Ca3Cu3SbPAs (P-6)

Ca3Cu3SbPAs was built from Ca3Ag3P2As (P-62m; itself made from CaAgP by substitution) by replacing 50% of the P by Sb in an ordered pattern, then replacing Ag by Cu.

We optimised the atoms and lattice with plane-wave PBEsol in VASP, keeping the symmetry. For comparison we relaxed it with the machine-learned potential MACE-MPA-0.

Computing times, on virtual CPUs of a shared server
Method | k-points | One run
PBEsol (VASP) | 5×5×7 | 3.7 min on 1 CPU
MACE-MPA-0 | n/a | under 1 s on 1 CPU
One run is the wall time to compute the 9-atom cell from scratch, at fixed geometry with those k-points, plus any analysis of its bands, orbitals and charges, which differs between methods.

The formation energy's elemental references include orthorhombic P.

data_Ca3Cu3SbPAs
_symmetry_space_group_name_H-M 'P-6'
_symmetry_Int_Tables_number 174
_cell_length_a 6.806
_cell_length_b 6.806
_cell_length_c 4.236
_cell_angle_alpha 90
_cell_angle_beta 90
_cell_angle_gamma 120
loop_
_atom_site_label
_atom_site_fract_x
_atom_site_fract_y
_atom_site_fract_z
Sb1 0.3333 0.6667 0
P1 0.6667 0.3333 0
Ca1 0.5888 0.0152 0.5
As1 0 0 0.5
Cu1 0.247 0.0161 0

Property | PBEsol | MACE-MPA-0
Formation energy (eV/atom) | −0.681 | −0.630
Volume per atom (Å³) | 18.88 | 19.94
Bulk modulus (GPa) | n/a | 61

It has no band gap in PBEsol.

At 0 K, MACE-MPA-0 finds it unstable, with imaginary vibration at the zone centre (down to 34i cm⁻¹).